Li2CoCrO4 (Imma)

The starting structure is Materials Project mp-1275616.

VASP relaxed the atoms and the lattice in PBE+U, with PBE PAW potentials (Li_sv, O, Cr_pv, Co), a 520 eV cutoff, Gaussian smearing of 0.05 eV, U = 3.7 eV on Cr d, U = 3.32 eV on Co d and 5×5×5 k-points along the computed cell's own vectors. r2SCAN was run once at that geometry, with no U, from the same starting spins. Its potential for Cr has the 3p shell in the core. The spins are collinear and spin–orbit coupling is left out, so no moment has an orbital part. An atom's moment is the part within a sphere round it, so the atoms' moments needn't add up to the cell's. In a test, such moments on V to Ni lay typically 0.2 to 0.4 μB from measured ordered moments. In a test, a search of spin orders like the one below ended with antiparallel spins for three in four known antiferromagnets, and with parallel ones for seven in eight ferromagnets.

Computing times, on virtual CPUs of a shared server
Method | k-points | Work | Runs | Total CPU time
PBE+U (VASP) | 5×5×5 | 1 cell of 16 atoms, relaxed | 19 | 5.9 h
r2SCAN (VASP) | 5×5×5 | 1 cell of 16 atoms, fixed geometry | 1 | 31 min
A total includes any relaxation, mostly from another method's geometry, and further runs for band edges, spin states, other properties or references, whose cells and meshes can differ.

The PBE+U formation energy is against the pure elements, each relaxed by the same method but with no U on Cr or Co. It includes the fitted corrections of Wang et al. (2021) that the Materials Project uses: −0.687 eV for each O, −1.999 eV for each Cr and −1.638 eV for each Co. In a test on known compounds, such values lay typically 0.05 eV per atom from measured enthalpies, and over 0.18 in one case of ten. It doesn't show whether the crystal is stable against other compounds.

Property | Method and value
Net spin moment of the 16-atom cell | PBE+U gives 0.00 μB, r2SCAN gives 0.00 μB
Formation energy | PBE+U gives −2.079 eV/atom
Volume | PBE+U gives 8.62 Å³ per atom

In PBE+U the state given has antiparallel spins that cancel, and a gap at the computed k-points. Its spins started with sizes of 4 μB on Cr. The crystal was first relaxed from a start with parallel spins, and one other pattern of signs was then tried at that geometry. That lay 11 meV per atom of Cr below the first state, so it was relaxed in its turn and is the one given. The first had parallel spins, with a net moment of 6.00 μB for this cell. An order that wasn't tried may lie lower. The same was done from high starting moments on Co, which ended 53 meV per atom higher, with up to 3.0 μB on Co. The relaxation kept the symmetry of the atoms and their starting spins. Any distortions of under 0.02 Å were then averaged out. The crystal started in the space group C2/c and ended in Imma. That change may belong to this one state at 0 K, and need not be seen in a sample.

The crystal is orthorhombic (Imma). Its 16-atom cell in fractional coordinates:
a, b, c = 5.799, 5.799, 5.78 Å; α, β, γ = 119.89°, 119.89°, 89.91°
Li 0 0.5 0.5
Li 0.5 0 0
Li 0.5 0.5 0.5
Li 0.5 0.5 0
O 0.2392 0.7608 0.0104
O 0.7608 0.2392 0.5104
O 0.2392 0.7608 0.4896
O 0.7608 0.2392 0.9896
O 0.7785 0.7683 0.0234
O 0.2317 0.2215 0.4766
O 0.7683 0.7785 0.5234
O 0.2215 0.2317 0.9766
Cr 0.5 0 0.5
Cr 0 0.5 0
Co 0 0 0
Co 0 0 0.5

Spin moments in μB, in the same order of atoms:
PBE+U: 0.00 0.00 0.00 0.00 0.00 0.00 0.00 0.00 0.01 −0.01 −0.01 0.01 2.90 −2.90 0.00 0.00
r2SCAN: 0.00 0.00 0.00 0.00 0.00 0.00 0.00 0.00 0.00 0.00 0.00 0.00 2.81 −2.81 0.00 0.00